Relaxed structures: BaSeSO6

Biaxial strain was applied to BaSeSO6 in the (0001) plane. Positive strain is tensile. Indices refer to the conventional cell of the ordered crystal (R3). The atoms and the rest of the lattice relaxed, so that the only stress is the imposed one.

BaSeSO6 (R3), relaxed in HSE06+D3 (VASP):
{"group": "R3", "cell": {"a": 6.392, "c": 17.388}, "sites": [["Ba", "3a", 0, 0, 0.0013], ["O", "9b", 0.0508, 0.5522, 0.4221], ["O", "9b", 0.0815, 0.5135, 0.2458], ["S", "3a", 0, 0, 0.5964], ["Se", "3a", 0, 0, 0.73]]}

BaSeSO6 (R3), relaxed in r2SCAN+D3(BJ) (our DFT code):
{"group": "R3", "cell": {"a": 6.377, "c": 16.854}, "sites": [["Ba", "3a", 0, 0, 0.0003], ["O", "9b", 0.1573, 0.7736, 0.9076], ["O", "9b", 0.161, 0.4152, 0.0908], ["S", "3a", 0, 0, 0.406], ["Se", "3a", 0, 0, 0.2671]]}

BaSeSO6 (R3), -0.8% biaxial strain in the (0001) plane, relaxed in HSE06+D3 (VASP):
{"group": "R3", "cell": {"a": 6.343, "c": 17.315}, "sites": [["Ba", "3a", 0, 0, 0.0009], ["O", "9b", 0.0506, 0.5645, 0.4223], ["O", "9b", 0.0821, 0.4997, 0.2456], ["S", "3a", 0, 0, 0.5963], ["Se", "3a", 0, 0, 0.7302]]}

BaSeSO6 (R3), -0.8% biaxial strain in the (0001) plane, relaxed in rVV10 (our DFT code):
{"group": "R3", "cell": {"a": 6.335, "c": 16.769}, "sites": [["Ba", "3a", 0, 0, 0.999], ["O", "9b", 0.0446, 0.5706, 0.4288], ["O", "9b", 0.0621, 0.2523, 0.5733], ["S", "3a", 0, 0, 0.5912], ["Se", "3a", 0, 0, 0.735]]}

BaSeSO6 (R3), -0.8% biaxial strain in the (0001) plane, relaxed in r2SCAN+D3(BJ) (our DFT code):
{"group": "R3", "cell": {"a": 6.34, "c": 16.834}, "sites": [["Ba", "3a", 0, 0, 0.0007], ["O", "9b", 0.1507, 0.7675, 0.9075], ["O", "9b", 0.1538, 0.4158, 0.0909], ["S", "3a", 0, 0, 0.406], ["Se", "3a", 0, 0, 0.2669]]}

BaSeSO6 (R3), +0.8% biaxial strain in the (0001) plane, relaxed in HSE06+D3 (VASP):
{"group": "R3m", "cell": {"a": 6.446, "c": 17.344}, "sites": [["Ba", "3a", 0, 0, 0.0018], ["O", "9b", 0.0514, 0.5257, 0.4222], ["O", "9b", 0.0816, 0.5408, 0.2455], ["S", "3a", 0, 0, 0.5961], ["Se", "3a", 0, 0, 0.73]]}

BaSeSO6 (R3), +0.8% biaxial strain in the (0001) plane, relaxed in rVV10 (our DFT code):
{"group": "R3m", "cell": {"a": 6.438, "c": 17.053}, "sites": [["Ba", "3a", 0, 0, 0.9996], ["O", "9b", 0.1888, 0.3775, 0.9057], ["O", "9b", 0.2041, 0.4082, 0.0927], ["S", "3a", 0, 0, 0.408], ["Se", "3a", 0, 0, 0.2658]]}

BaSeSO6 (R3), +0.8% biaxial strain in the (0001) plane, relaxed in r2SCAN+D3(BJ) (our DFT code):
{"group": "R3m", "cell": {"a": 6.442, "c": 17.034}, "sites": [["Ba", "3a", 0, 0, 0.9993], ["O", "9b", 0.1919, 0.3838, 0.9084], ["O", "9b", 0.2061, 0.4123, 0.0903], ["S", "3a", 0, 0, 0.4056], ["Se", "3a", 0, 0, 0.2677]]}

BaSeSO6 (R3), +1.6% biaxial strain in the (0001) plane, relaxed in HSE06+D3 (VASP):
{"group": "R3", "cell": {"a": 6.497, "c": 17.356}, "sites": [["Ba", "3a", 0, 0, 0.0027], ["O", "9b", 0.0534, 0.5257, 0.4218], ["O", "9b", 0.0834, 0.5428, 0.2457], ["S", "3a", 0, 0, 0.5961], ["Se", "3a", 0, 0, 0.7297]]}

BaSeSO6 (R3), +1.6% biaxial strain in the (0001) plane, relaxed in rVV10 (our DFT code):
{"group": "R3", "cell": {"a": 6.489, "c": 16.965}, "sites": [["Ba", "3a", 0, 0, 0.9991], ["O", "9b", 0.1889, 0.3794, 0.9056], ["O", "9b", 0.2039, 0.7939, 0.0929], ["S", "3a", 0, 0, 0.4083], ["Se", "3a", 0, 0, 0.2658]]}

BaSeSO6 (R3), +1.6% biaxial strain in the (0001) plane, relaxed in r2SCAN+D3(BJ) (our DFT code):
{"group": "R3", "cell": {"a": 6.493, "c": 16.956}, "sites": [["Ba", "3a", 0, 0, 0.0013], ["O", "9b", 0.0524, 0.5256, 0.425], ["O", "9b", 0.0807, 0.5412, 0.2428], ["S", "3a", 0, 0, 0.5942], ["Se", "3a", 0, 0, 0.7324]]}

BaSeSO6 (R3), +1.6% biaxial strain in the (0001) plane, other dimensions held, relaxed in HSE06+D3 (VASP) (doubtful: a control may not isolate what it is meant to, or may not be quite as described):
{"group": "R3", "cell": {"a": 6.497, "c": 17.422}, "sites": [["Ba", "3a", 0, 0, 0.0028], ["O", "9b", 0.0534, 0.5268, 0.4215], ["O", "9b", 0.0834, 0.5416, 0.246], ["S", "3a", 0, 0, 0.5964], ["Se", "3a", 0, 0, 0.7295]]}

BaSeSO6 (R3), +1.6% biaxial strain in the (0001) plane, other dimensions held, relaxed in rVV10 (our DFT code):
{"group": "R3", "cell": {"a": 6.489, "c": 16.828}, "sites": [["Ba", "3a", 0, 0, 0.9992], ["O", "9b", 0.189, 0.3794, 0.9049], ["O", "9b", 0.204, 0.794, 0.0935], ["S", "3a", 0, 0, 0.4088], ["Se", "3a", 0, 0, 0.2653]]}

BaSeSO6 (R3), +1.6% biaxial strain in the (0001) plane, other dimensions held, relaxed in r2SCAN+D3(BJ) (our DFT code):
{"group": "R3", "cell": {"a": 6.493, "c": 16.945}, "sites": [["Ba", "3a", 0, 0, 0.0013], ["O", "9b", 0.0524, 0.5269, 0.425], ["O", "9b", 0.0807, 0.5394, 0.2428], ["S", "3a", 0, 0, 0.5941], ["Se", "3a", 0, 0, 0.7324]]}
